Cd2Mg6S5Te3 (P3m1)

Cd2Mg6S5Te3 was modelled from Cd2Zn6S5Te3 (P3m1; itself made from ZnS by substitution) by replacing Zn by Mg.

Method
Structure relaxed by r2SCAN in the program VASP. Also run on that structure: the hybrid HSE06 (VASP). Relaxed separately: PBEsol (VASP).

Computing times, on virtual CPUs of a shared Intel Xeon server
Method | k-points | One run
r2SCAN (VASP) | 7×7×1 | 6.2 min on 2 CPUs
PBEsol (VASP) | 7×7×1 | 2.6 min on 1 CPU
HSE06 (VASP) | 4×4×1 | 5.2 min on 8 CPUs
One run is the wall time to compute the 16-atom cell from scratch, at fixed geometry with those k-points, plus any analysis of its bands, orbitals and charges, which differs between methods.

Spin-orbit coupling is left out of the properties listed below, though the crystal holds Te. The formation energy's elemental references include the S8 molecule.

Properties
Property | Method and value
Band gap (eV) | r2SCAN gives 0.98, HSE06 gives 1.37, PBEsol gives 0.50
Formation energy (eV/atom) | r2SCAN gives −1.187, PBEsol gives −0.973
Volume per atom (Å³) | r2SCAN gives 27.02, PBEsol gives 26.69
Harmonic-mean electron mass (m_e) | r2SCAN gives 0.289, PBEsol gives 0.215

In r2SCAN the gap is direct; the valence edge is mainly Te p; the conduction edge is mainly Cd s and S s.

Stability
At 0 K, the machine-learned potential PET-MAD-S 1.6 finds no imaginary vibration in a supercell of 64 atoms.

Structure
The crystal is trigonal (P3m1). Its primitive cell in fractional coordinates:
a, b, c = 4.237, 4.237, 27.802 Å; α, β, γ = 90°, 90°, 120°
S 0.3333 0.6667 0.2185
S 0 0 0.3299
S 0 0 0.1075
S 0.3333 0.6667 0.7258
S 0 0 0.8466
Mg 0.6667 0.3333 0.354
Mg 0.3333 0.6667 0.1309
Mg 0 0 0.2417
Mg 0.6667 0.3333 0.8699
Mg 0.3333 0.6667 0.6378
Mg 0 0 0.4959
Cd 0 0 0.0161
Cd 0 0 0.7544
Te 0.6667 0.3333 0.4545
Te 0.6667 0.3333 0.9704
Te 0 0 0.5962